Tetragonal Ge3SnS2Te2 from first principles

This crystal was derived from Pb3SnS2Te2 (P4/mmm; itself made from Pb3SnTe4 by substitution) by replacing Pb by Ge.

VASP relaxed the cell in r2SCAN, with PBE PAW potentials (S, Ge_d, Sn_d, Te), a 500 eV cutoff, Gaussian smearing of 0.1 eV. A copy was also relaxed with PBEsol (VASP) and the machine-learned potential MACE-MPA-0.

Computing times, on virtual CPUs of a shared server
Method | k-points | One run
r2SCAN (VASP) | 9×9×3 | 3 min on 2 CPUs
PBEsol (VASP) | 9×9×3 | 2.2 min on 1 CPU
MACE-MPA-0 | n/a | under 1 s on 1 CPU
One run is the wall time to compute the 8-atom cell from scratch, at fixed geometry with those k-points, plus any analysis of its bands, orbitals and charges, which differs between methods.

A machine-learned potential finds that this structure, once disturbed, distorts and gains at least 115 meV per atom. The formation energy's elemental references include the S8 molecule.

{"space_group": "P4/mmm (No. 123)", "abc_angstrom": [4.153, 4.153, 11.577], "angles": [90, 90, 90], "sites": [["S", "2g", 0, 0, 0.2575], ["Sn", "1a", 0, 0, 0], ["Te", "1c", 0.5, 0.5, 0], ["Te", "1d", 0.5, 0.5, 0.5], ["Ge", "2h", 0.5, 0.5, 0.2543], ["Ge", "1b", 0, 0, 0.5]]}

Sn has 2 S at 2.98 and 4 Te at 2.94 Å.

Property | r2SCAN | PBEsol | MACE-MPA-0
Formation energy (eV/atom) | 0.009 | −0.080 | −0.097
Volume per atom (Å³) | 24.96 | 24.19 | 25.16

It has no band gap in r2SCAN.

At 0 K, MACE-MPA-0 finds it unstable, with imaginary vibration at the zone centre (down to 162i cm⁻¹).